Crystal record: CrSbSe (P213)

The starting structure is a calculated one from the Alexandria database (agm002207395).

How was it computed?
r2SCAN: meta-GGA DFT (our DFT code), gave the structure
HSE06: hybrid DFT (our DFT code), at the r2SCAN geometry
PBEsol: plane-wave DFT (our DFT code), relaxed for itself

Computing times, on virtual CPUs of a shared AMD EPYC server
Method | k-points | One run
r2SCAN (our DFT code) | 4×4×4 | 1.7 min on 1 CPU
r2SCAN (VASP) | 4×4×4 | not given
PBEsol (our DFT code) | 4×4×4 | 67 s on 1 CPU
MGGAC (VASP) | 4×4×4 | not given
HSE06 (our DFT code) | 2×2×2 | 80 s on 2 CPUs
PBEsol+DMFT (w2dynamics) | 6×6×6 | not given
One run is the wall time to compute the 12-atom cell from scratch, at fixed geometry with those k-points, plus any analysis of its bands, orbitals and charges, which differs between methods. DMFT's k-points and times are for primitive cells, which can have fewer atoms, and one run covers its bands and all the iterations of its loop.

Spin-orbit coupling is left out of the properties listed below, though the crystal holds Sb. Bulk CrSbSe was computed with parallel spins. At its relaxed geometry under PBEsol, the lower of two antiparallel starts ends about 40 meV per magnetic atom higher, and no other order was tried.

Where are the atoms?
data_CrSbSe
_symmetry_space_group_name_H-M 'P213'
_symmetry_Int_Tables_number 198
_cell_length_a 6.403
_cell_length_b 6.403
_cell_length_c 6.403
_cell_angle_alpha 90
_cell_angle_beta 90
_cell_angle_gamma 90
loop_
_atom_site_label
_atom_site_fract_x
_atom_site_fract_y
_atom_site_fract_z
Cr1 0.2627 0.2627 0.2627
Se1 0.1341 0.3659 0.6341
Sb1 0.1282 0.8718 0.3718

What does the calculation predict?
Band gap (eV): r2SCAN gives 0.74, HSE06 gives 0.97, PBEsol gives 0.59
Formation energy (eV/atom): r2SCAN gives −0.411, PBEsol gives −0.167
Spin moment per atom (μB): r2SCAN gives 1.00, HSE06 gives 1.00, PBEsol gives 1.00
Volume per atom (Å³): r2SCAN gives 21.87, PBEsol gives 20.67
Bulk modulus (GPa): PBEsol gives 86
Harmonic-mean electron mass (m_e): PBEsol gives 0.445

In r2SCAN the valence edge is mainly Sb p and Se p; the conduction edge is mainly Cr d. Dynamical mean-field theory (PBEsol+DMFT in w2dynamics; U = 4.5 eV and J = 0.7 eV on Cr d; a static U of 2 eV on Sb p and 3 eV on Se p) describes the paramagnet at 600 K. Such results depend on U and J, and a gap is typically 0.6 eV off. The paramagnet is an insulator, whose states are 34% Cr d just below the gap and 50% just above. It has a gap of about 0.6 eV and unscreened d moments of up to 3.5 μB.

What is known of its stability?
At 0 K, PBEsol finds no imaginary vibration at the zone centre.